Monoclinic RuCo2Pt4Ni from first principles

This crystal was modelled from FeCo2Pt4Ni (P2/m; itself made from NiPt by substitution) by replacing Fe by Ru.

We optimised the atoms and lattice with plane-wave PBEsol in VASP, keeping the symmetry. We then ran r2SCAN (VASP) on the result. For comparison we relaxed it with the machine-learned potential PET-OMat-S.

Computing times, on virtual CPUs of a shared Intel Xeon server
Method | k-points | One run
PBEsol (VASP) | 8×13×4 | not given
r2SCAN (VASP) | 8×13×4 | not given
PET-OMat-S | n/a | under 1 s on 1 CPU
PBEsol+DMFT (w2dynamics) | 14×8×4 | 16 min on 16 CPUs
One run is the wall time to compute the 8-atom cell from scratch, at fixed geometry with those k-points, plus any analysis of its bands, orbitals and charges, which differs between methods. DMFT's k-points and times are for primitive cells, which can have fewer atoms, and one run covers its bands and all the iterations of its loop.

The density of states is a broadened average over interpolated bands, and can be 20% or more from the value at the Fermi level itself. The spins were started parallel, and another order may lie lower.

Property | Method and value
Formation energy (eV/atom) | PBEsol gives −0.030, PET-OMat-S gives −0.039
Spin moment per atom (μB) | PBEsol gives 0.71, r2SCAN gives 0.85
Volume per atom (Å³) | PBEsol gives 13.26, PET-OMat-S gives 13.76
Bulk modulus (GPa) | PET-OMat-S gives 196
Density of states at E_F (states/eV per atom) | PBEsol gives 1.26, r2SCAN gives 0.86

It has no band gap in PBEsol, and the states at the Fermi level are mainly Co d and Pt d. Dynamical mean-field theory (PBEsol+DMFT in w2dynamics; U = 7.3 eV and J = 0.88 eV on Co d; U = 8.5 eV and J = 0.93 eV on Ni d; U = 4.7 eV and J = 0.62 eV on Ru d) describes the paramagnet at 600 K. Such results depend on U and J. The paramagnet is a metal whose quasiparticles are damped, so its mass enhancement is rough. It has a mass enhancement of 2.2 and unscreened d moments of up to 1.2 μB.

At 0 K, PET-OMat-S finds no imaginary vibration in a supercell of 64 atoms.

The crystal is monoclinic (P2/m). Its primitive cell in POSCAR format:
RuCo2Pt4Ni
1.0
0 -0.8883 4.5083
2.6699 0 0
0 8.7998 0.0629
Ru Co Ni Pt
1 2 1 4
Direct
0 0.5 0
0.2453 0.5 0.748
0.7547 0.5 0.252
0.5 0.5 0.5
0.7441 0 0.7466
0 0 0.5
0.2559 0 0.2534
0.5 0 0